Relaxed structures: Ti3Ir4In

In Ti3Ir4In, one In atom in 4 was replaced by Cd or Hg. All runs used one cell of 32 atoms, in which the atoms and the lattice relaxed.

Ti3Ir4In (P4/mmm), relaxed in r2SCAN+SOC:
{"group": "P4/mmm", "cell": {"a": 4.141, "c": 7.141}, "sites": [["In", "1d", 0.5, 0.5, 0.5], ["Ir", "4i", 0, 0.5, 0.2397], ["Ti", "1a", 0, 0, 0], ["Ti", "1b", 0, 0, 0.5], ["Ti", "1c", 0.5, 0.5, 0]]}

Cd substituting for In in Ti3Ir4In (P4/mmm), 1 in 4, relaxed in r2SCAN:
{"group": "I4/mmm", "cell": {"a": 8.302, "c": 14.198}, "sites": [["Cd", "2b", 0, 0, 0.5], ["In", "2a", 0, 0, 0], ["In", "4c", 0, 0.5, 0], ["Ir", "16n", 0, 0.2499, 0.1302], ["Ir", "16n", 0, 0.2501, 0.3687], ["Ti", "4d", 0, 0.5, 0.25], ["Ti", "4e", 0, 0, 0.2497], ["Ti", "8f", 0.25, 0.25, 0.25], ["Ti", "8h", 0.2471, 0.2471, 0.5]]}

Cd substituting for In in Ti3Ir4In (P4/mmm), 1 in 4, relaxed in PBEsol:
{"group": "I4/mmm", "cell": {"a": 8.237, "c": 14.178}, "sites": [["Cd", "2b", 0, 0, 0.5], ["In", "2a", 0, 0, 0], ["In", "4c", 0, 0.5, 0], ["Ir", "16n", 0, 0.2499, 0.3689], ["Ir", "16n", 0, 0.25, 0.1303], ["Ti", "4d", 0, 0.5, 0.25], ["Ti", "4e", 0, 0, 0.2497], ["Ti", "8f", 0.25, 0.25, 0.25], ["Ti", "8h", 0.2471, 0.2471, 0.5]]}

Cd substituting for In in Ti3Ir4In (P4/mmm), 1 in 4, relaxed in r2SCAN+SOC:
{"group": "I4/mmm", "cell": {"a": 8.292, "c": 14.228}, "sites": [["Cd", "2a", 0, 0, 0], ["In", "2b", 0, 0, 0.5], ["In", "4c", 0, 0.5, 0], ["Ir", "16n", 0, 0.2499, 0.3698], ["Ir", "16n", 0, 0.2501, 0.1313], ["Ti", "4d", 0, 0.5, 0.25], ["Ti", "4e", 0, 0, 0.2502], ["Ti", "8f", 0.25, 0.25, 0.25], ["Ti", "8h", 0.2472, 0.2472, 0]]}

Hg substituting for In in Ti3Ir4In (P4/mmm), 1 in 4, relaxed in r2SCAN:
{"group": "I4/mmm", "cell": {"a": 8.291, "c": 14.26}, "sites": [["Hg", "2a", 0, 0, 0], ["In", "2b", 0, 0, 0.5], ["In", "4c", 0, 0.5, 0], ["Ir", "16n", 0, 0.2499, 0.3705], ["Ir", "16n", 0, 0.2507, 0.1326], ["Ti", "4d", 0, 0.5, 0.25], ["Ti", "4e", 0, 0, 0.2526], ["Ti", "8f", 0.25, 0.25, 0.25], ["Ti", "8h", 0.2459, 0.2459, 0]]}

Hg substituting for In in Ti3Ir4In (P4/mmm), 1 in 4, relaxed in PBEsol:
{"group": "I4/mmm", "cell": {"a": 8.227, "c": 14.241}, "sites": [["Hg", "2b", 0, 0, 0.5], ["In", "2a", 0, 0, 0], ["In", "4c", 0, 0.5, 0], ["Ir", "16n", 0, 0.2501, 0.1297], ["Ir", "16n", 0, 0.2503, 0.3677], ["Ti", "4d", 0, 0.5, 0.25], ["Ti", "4e", 0, 0, 0.2475], ["Ti", "8f", 0.25, 0.25, 0.25], ["Ti", "8h", 0.2461, 0.2461, 0.5]]}

Hg substituting for In in Ti3Ir4In (P4/mmm), 1 in 4, relaxed in r2SCAN+SOC:
{"group": "I4/mmm", "cell": {"a": 8.28, "c": 14.292}, "sites": [["Hg", "2b", 0, 0, 0.5], ["In", "2a", 0, 0, 0], ["In", "4c", 0, 0.5, 0], ["Ir", "16n", 0, 0.25, 0.1295], ["Ir", "16n", 0, 0.2505, 0.3676], ["Ti", "4d", 0, 0.5, 0.25], ["Ti", "4e", 0, 0, 0.2473], ["Ti", "8f", 0.25, 0.25, 0.25], ["Ti", "8h", 0.2458, 0.2458, 0.5]]}
